Relaxed structures: InN

Films of InN with (001) faces were cut to different thicknesses. Each has the bulk's composition, and bare surfaces. The in-plane lattice was held at the bulk's, and all atoms relaxed.

InN (Fm-3m), relaxed in optB88-vdW (SIESTA):
{"group": "Fm-3m", "cell": {"a": 4.739}, "sites": [["In", "4a", 0, 0, 0], ["N", "4b", 0, 0, 0.5]]}

The (001) surface of InN (Fm-3m), 4.7 Å film, relaxed in optB88-vdW (SIESTA):
4
Lattice="3.3513 0 0 0 3.3513 0 0 0 15.3251" pbc="T T F"
N 0 0 6.497
In 1.676 1.676 6.497
In 0 0 8.828
N 1.676 1.676 8.828

The (001) surface of InN (Fm-3m), 9.3 Å film, relaxed in optB88-vdW (SIESTA):
8
Lattice="3.3513 0 0 0 3.3513 0 0 0 19.9753" pbc="T T F"
In 1.676 1.676 6.444
N 0 0 6.463
In 0 0 8.798
N 1.676 1.676 8.806
N 0 0 11.169
In 1.676 1.676 11.177
In 0 0 13.531
N 1.676 1.676 13.512

The (001) surface of InN (Fm-3m), 14.0 Å film, relaxed in r2SCAN (VASP):
12
Lattice="3.2968 0 0 0 3.2968 0 0 0 24.6255" pbc="T T F"
N 0 0 6.5
In 1.648 1.648 6.509
In 0 0 8.817
N 1.648 1.648 8.82
N 0 0 11.148
In 1.648 1.648 11.149
In 0 0 13.477
N 1.648 1.648 13.477
N 0 0 15.806
In 1.648 1.648 15.809
In 0 0 18.117
N 1.648 1.648 18.125

The (001) surface of InN (Fm-3m), 14.0 Å film, relaxed in optB88-vdW (SIESTA):
12
Lattice="3.3513 0 0 0 3.3513 0 0 0 24.6255" pbc="T T F"
N 0 0 6.418
In 1.676 1.676 6.395
In 0 0 8.751
N 1.676 1.676 8.765
N 0 0 11.128
In 1.676 1.676 11.127
In 0 0 13.499
N 1.676 1.676 13.497
N 0 0 15.861
In 1.676 1.676 15.875
In 0 0 18.231
N 1.676 1.676 18.207

The (001) surface of InN (Fm-3m), 18.6 Å film, relaxed in r2SCAN (VASP):
16
Lattice="3.2968 0 0 0 3.2968 0 0 0 29.2758" pbc="T T F"
N 0 0 6.485
In 1.648 1.648 6.494
In 0 0 8.802
N 1.648 1.648 8.805
N 0 0 11.137
In 1.648 1.648 11.138
In 0 0 13.471
N 1.648 1.648 13.471
N 0 0 15.805
In 1.648 1.648 15.805
In 0 0 18.138
N 1.648 1.648 18.139
N 0 0 20.471
In 1.648 1.648 20.473
In 0 0 22.782
N 1.648 1.648 22.791

The (001) surface of InN (Fm-3m), 18.6 Å film, relaxed in optB88-vdW (SIESTA):
16
Lattice="3.3513 0 0 0 3.3513 0 0 0 29.2758" pbc="T T F"
N 0 0 6.375
In 1.676 1.676 6.35
In 0 0 8.706
N 1.676 1.676 8.723
N 0 0 11.088
In 1.676 1.676 11.081
In 0 0 13.452
N 1.676 1.676 13.457
N 0 0 15.819
In 1.676 1.676 15.823
In 0 0 18.195
N 1.676 1.676 18.188
N 0 0 20.552
In 1.676 1.676 20.57
In 0 0 22.926
N 1.676 1.676 22.9
